Relaxed structures: Cu4BiAs3S4

Biaxial strain was applied to Cu4BiAs3S4 in the (001) plane. Positive strain is tensile. Indices refer to the conventional cell of the ordered crystal (Pm). The atoms and the rest of the lattice relaxed, so that the only stress is the imposed one.

Cu4BiAs3S4 (Pm), -1.6% biaxial strain in the (001) plane, relaxed in PBEsol (VASP):
{"group": "Pm", "cell": {"a": 5.326, "b": 3.799, "c": 11.671, "beta": 90.27}, "sites": [["As", "1a", 0.6556, 0, 0.9849], ["As", "1b", 0.189, 0.5, 0.518], ["As", "1b", 0.3533, 0.5, 0.0157], ["Bi", "1a", 0.8321, 0, 0.4823], ["Cu", "1a", 0.521, 0, 0.2878], ["Cu", "1a", 0.9445, 0, 0.8318], ["Cu", "1b", 0.069, 0.5, 0.1726], ["Cu", "1b", 0.4392, 0.5, 0.6897], ["S", "1a", 0.6658, 0, 0.6881], ["S", "1a", 0.8333, 0, 0.1631], ["S", "1b", 0.1696, 0.5, 0.8386], ["S", "1b", 0.3277, 0.5, 0.3273]]}

Cu4BiAs3S4 (Pm), -0.8% biaxial strain in the (001) plane, relaxed in PBEsol (VASP):
{"group": "Pm", "cell": {"a": 5.37, "b": 3.829, "c": 11.576, "beta": 90.11}, "sites": [["As", "1a", 0.6539, 0, 0.9846], ["As", "1b", 0.188, 0.5, 0.5181], ["As", "1b", 0.3537, 0.5, 0.0159], ["Bi", "1a", 0.8355, 0, 0.4819], ["Cu", "1a", 0.5213, 0, 0.2899], ["Cu", "1a", 0.9472, 0, 0.8315], ["Cu", "1b", 0.0649, 0.5, 0.1726], ["Cu", "1b", 0.4411, 0.5, 0.6889], ["S", "1a", 0.6646, 0, 0.6885], ["S", "1a", 0.8333, 0, 0.1636], ["S", "1b", 0.1685, 0.5, 0.8382], ["S", "1b", 0.3282, 0.5, 0.3263]]}

Cu4BiAs3S4 (Pm), +0.8% biaxial strain in the (001) plane, relaxed in PBEsol (VASP):
{"group": "Pm", "cell": {"a": 5.456, "b": 3.891, "c": 11.403, "beta": 90.1}, "sites": [["As", "1a", 0.6504, 0, 0.016], ["As", "1b", 0.187, 0.5, 0.4815], ["As", "1b", 0.3542, 0.5, 0.9837], ["Bi", "1a", 0.8421, 0, 0.5189], ["Cu", "1a", 0.52, 0, 0.7074], ["Cu", "1a", 0.9514, 0, 0.1689], ["Cu", "1b", 0.058, 0.5, 0.8274], ["Cu", "1b", 0.4454, 0.5, 0.3118], ["S", "1a", 0.6624, 0, 0.3109], ["S", "1a", 0.8332, 0, 0.8355], ["S", "1b", 0.1662, 0.5, 0.1626], ["S", "1b", 0.3295, 0.5, 0.6753]]}

Cu4BiAs3S4 (Pm), +1.6% biaxial strain in the (001) plane, relaxed in PBEsol (VASP):
{"group": "Pm", "cell": {"a": 5.499, "b": 3.922, "c": 11.319, "beta": 90.16}, "sites": [["As", "1a", 0.6487, 0, 0.0163], ["As", "1b", 0.1867, 0.5, 0.4813], ["As", "1b", 0.3548, 0.5, 0.9834], ["Bi", "1a", 0.845, 0, 0.5194], ["Cu", "1a", 0.5192, 0, 0.7066], ["Cu", "1a", 0.953, 0, 0.1691], ["Cu", "1b", 0.055, 0.5, 0.8273], ["Cu", "1b", 0.4474, 0.5, 0.3118], ["S", "1a", 0.6612, 0, 0.3106], ["S", "1a", 0.8336, 0, 0.8352], ["S", "1b", 0.1649, 0.5, 0.1629], ["S", "1b", 0.3306, 0.5, 0.6761]]}

Cu4BiAs3S4 (Pm), +1.6% biaxial strain in the (001) plane, other dimensions held, relaxed in PBEsol (VASP):
{"group": "Pm", "cell": {"a": 5.499, "b": 3.922, "c": 11.488, "beta": 90.01}, "sites": [["As", "1a", 0.6502, 0, 0.015], ["As", "1b", 0.188, 0.5, 0.4827], ["As", "1b", 0.3535, 0.5, 0.9847], ["Bi", "1a", 0.8433, 0, 0.5174], ["Cu", "1a", 0.521, 0, 0.707], ["Cu", "1a", 0.9496, 0, 0.1686], ["Cu", "1b", 0.059, 0.5, 0.8278], ["Cu", "1b", 0.445, 0.5, 0.3117], ["S", "1a", 0.6615, 0, 0.3106], ["S", "1a", 0.8329, 0, 0.8354], ["S", "1b", 0.1655, 0.5, 0.1629], ["S", "1b", 0.3305, 0.5, 0.6759]]}
